Relaxed structures: Hg2ZnTe3

In Hg2ZnTe3, one Te atom in 12 (site 3 of 6) was replaced by Sb or Bi. All runs used one cell of 24 atoms, in which the atoms and the lattice relaxed.

Hg2ZnTe3 (P1), relaxed in RPBE (SIESTA):
24
Lattice="0.0013 -9.3286 0.0026 -2.7183 -4.666 7.6352 -9.4386 2.3355 -7.6069" pbc="T T T"
Hg -6.702 -6.999 -3.824
Hg -6.703 -2.335 -3.825
Te -3.936 -6.992 -2.924
Te -3.937 -2.328 -2.925
Te -8.087 -4.666 -2.83
Te -8.088 -0.001 -2.832
Hg -4.008 -6.999 0.008
Hg -4.009 -2.335 0.006
Hg -8.118 -9.33 0.059
Hg -8.119 -4.665 0.058
Te -9.599 -6.997 0.92
Te -1.236 -6.993 0.897
Te -9.599 -2.332 0.919
Te -1.236 -2.329 0.896
Te -5.4 -9.329 1.088
Te -5.401 -4.665 1.087
Hg -1.391 -11.66 3.824
Zn -5.395 -9.326 3.849
Hg -1.392 -6.996 3.823
Zn -5.396 -4.662 3.847
Te -2.828 -9.327 4.84
Te -2.829 -4.663 4.839
Zn -2.752 -9.328 7.604
Zn -2.752 -4.663 7.603

Sb substituting for Te (site 3 of 6) in Hg2ZnTe3 (P1), 1 in 12, relaxed in r2SCAN (our DFT code):
24
Lattice="0.0037 -8.9668 0.0217 -2.6719 -4.5001 7.4257 -9.2025 2.2632 -7.365" pbc="T T T"
Hg -6.477 -6.711 -3.741
Hg -6.573 -2.245 -3.686
Te -3.861 -2.239 -2.859
Te -3.824 -6.703 -2.822
Te -7.913 -8.924 -2.732
Te -7.938 -4.509 -2.746
Hg -3.861 -6.72 0.037
Hg -3.845 -2.246 -0.012
Zn -0.025 -0.007 -0.019
Hg -7.853 -8.938 0.088
Hg -7.887 -4.502 0.074
Te -9.411 -6.725 0.908
Te -1.168 -6.718 0.912
Te -9.377 -2.229 0.869
Te -1.169 -2.246 0.915
Te -5.234 -8.973 1.113
Te -5.264 -4.474 1.08
Zn -5.289 -4.494 3.749
Zn -5.25 -8.966 3.791
Hg -1.447 -6.549 3.779
Hg -1.442 -2.448 3.783
Te -2.758 -8.974 4.702
Sb -2.916 -4.496 4.804
Zn -2.724 -8.98 7.363

Sb substituting for Te (site 3 of 6) in Hg2ZnTe3 (P1), 1 in 12, relaxed in PBEsol (our DFT code):
24
Lattice="0.0077 -8.9042 0.0246 -2.6384 -4.47 7.3514 -9.1239 2.254 -7.301" pbc="T T T"
Hg -6.43 -6.656 -3.679
Hg -6.503 -2.227 -3.66
Te -3.79 -6.651 -2.799
Te -3.823 -2.218 -2.832
Te -7.839 -8.867 -2.71
Te -7.873 -4.465 -2.727
Hg -3.822 -6.675 0.029
Hg -3.818 -2.23 -0.009
Zn -0.022 -0.01 -0.016
Hg -7.786 -8.884 0.086
Hg -7.811 -4.461 0.069
Te -9.312 -6.675 0.888
Te -1.153 -6.675 0.904
Te -9.287 -2.215 0.868
Te -1.16 -2.231 0.903
Te -5.182 -8.907 1.093
Te -5.208 -4.447 1.063
Zn -5.192 -8.9 3.749
Hg -1.432 -6.52 3.738
Zn -5.235 -4.457 3.712
Hg -1.418 -2.405 3.738
Te -2.717 -8.912 4.652
Sb -2.872 -4.458 4.748
Zn -2.687 -8.92 7.293

Sb substituting for Te (site 3 of 6) in Hg2ZnTe3 (P1), 1 in 12, relaxed in RPBE (SIESTA):
24
Lattice="-0.0003 -9.2492 0.0071 -2.7351 -4.6304 7.6402 -9.4629 2.3176 -7.5998" pbc="T T T"
Hg -6.693 -6.925 -3.828
Hg -6.73 -2.319 -3.815
Te -3.951 -6.924 -2.914
Te -3.97 -2.314 -2.928
Te -8.123 -9.231 -2.838
Te -8.147 -4.634 -2.841
Hg -3.986 -6.932 0.019
Hg -8.135 -4.636 0.047
Hg -3.985 -2.316 0.004
Hg -8.114 -9.236 0.052
Te -9.643 -6.94 0.927
Te -1.227 -6.934 0.926
Te -9.612 -2.306 0.927
Te -1.227 -2.314 0.924
Te -5.405 -9.248 1.099
Te -5.429 -4.622 1.076
Zn -5.402 -4.63 3.843
Zn -5.4 -9.246 3.869
Hg -1.463 -6.8 3.862
Hg -1.442 -2.478 3.864
Te -2.818 -9.258 4.824
Sb -2.933 -4.629 4.901
Zn -2.782 -9.254 7.582
Zn -2.741 -4.634 7.6

Bi substituting for Te (site 3 of 6) in Hg2ZnTe3 (P1), 1 in 12, relaxed in r2SCAN (our DFT code):
24
Lattice="0.0025 -8.9398 0.0267 -2.6965 -4.4913 7.4684 -9.2581 2.2596 -7.3965" pbc="T T T"
Zn -9.247 -6.7 -7.275
Hg -6.501 -6.675 -3.745
Hg -6.622 -2.243 -3.693
Te -3.897 -2.239 -2.878
Te -3.845 -6.669 -2.829
Te -7.94 -8.885 -2.728
Te -7.99 -4.498 -2.748
Hg -3.891 -6.717 0.04
Hg -3.869 -2.22 -0.02
Hg -7.913 -8.899 0.093
Hg -7.948 -4.507 0.073
Te -9.483 -6.707 0.935
Te -1.183 -6.691 0.903
Te -1.189 -2.254 0.925
Te -9.415 -2.224 0.901
Te -5.281 -8.947 1.127
Te -5.307 -4.459 1.056
Zn -5.418 -4.483 3.708
Zn -5.277 -8.938 3.81
Hg -1.426 -6.546 3.772
Hg -1.402 -2.443 3.811
Te -2.78 -8.948 4.73
Bi -3.004 -4.489 4.877
Zn -2.733 -8.952 7.397

Bi substituting for Te (site 3 of 6) in Hg2ZnTe3 (P1), 1 in 12, relaxed in PBEsol (our DFT code):
24
Lattice="0.002 -8.871 0.0255 -2.6566 -4.456 7.4056 -9.174 2.2408 -7.3541" pbc="T T T"
Zn -9.164 -6.642 -7.253
Hg -6.454 -6.628 -3.699
Hg -6.546 -2.225 -3.685
Te -3.858 -2.219 -2.854
Te -3.812 -6.622 -2.812
Te -7.867 -8.829 -2.708
Te -7.913 -4.452 -2.732
Hg -3.857 -6.665 0.025
Hg -3.847 -2.21 -0.021
Hg -7.84 -8.845 0.092
Hg -7.873 -4.461 0.064
Te -9.38 -6.655 0.912
Te -1.177 -6.639 0.895
Te -9.321 -2.209 0.904
Te -1.182 -2.23 0.904
Te -5.254 -4.43 1.037
Te -5.228 -8.876 1.106
Hg -1.393 -6.533 3.729
Zn -5.343 -4.45 3.673
Hg -1.365 -2.383 3.747
Zn -5.222 -8.87 3.768
Te -2.74 -8.884 4.686
Bi -2.934 -4.447 4.813
Zn -2.694 -8.884 7.338

Bi substituting for Te (site 3 of 6) in Hg2ZnTe3 (P1), 1 in 12, relaxed in RPBE (SIESTA):
24
Lattice="-0.0018 -9.2397 0.0085 -2.7489 -4.6273 7.6788 -9.5228 2.315 -7.6433" pbc="T T T"
Zn -9.501 -6.926 -7.576
Hg -6.728 -6.913 -3.828
Hg -6.775 -2.323 -3.836
Te -3.979 -6.912 -2.926
Te -8.195 -4.63 -2.852
Te -4.004 -2.319 -2.947
Te -8.153 -9.223 -2.839
Hg -4.026 -6.941 0.012
Hg -8.196 -4.638 0.036
Hg -4.021 -2.304 -0.008
Hg -8.169 -9.227 0.054
Te -9.699 -6.934 0.936
Te -1.246 -6.918 0.911
Te -1.244 -2.317 0.914
Te -9.651 -11.546 0.967
Te -5.471 -4.62 1.049
Te -5.444 -9.241 1.107
Zn -5.513 -4.629 3.805
Zn -5.429 -9.239 3.883
Hg -1.429 -6.823 3.85
Hg -1.392 -2.444 3.858
Te -2.838 -9.249 4.848
Bi -2.985 -4.619 4.95
Zn -2.775 -9.244 7.617
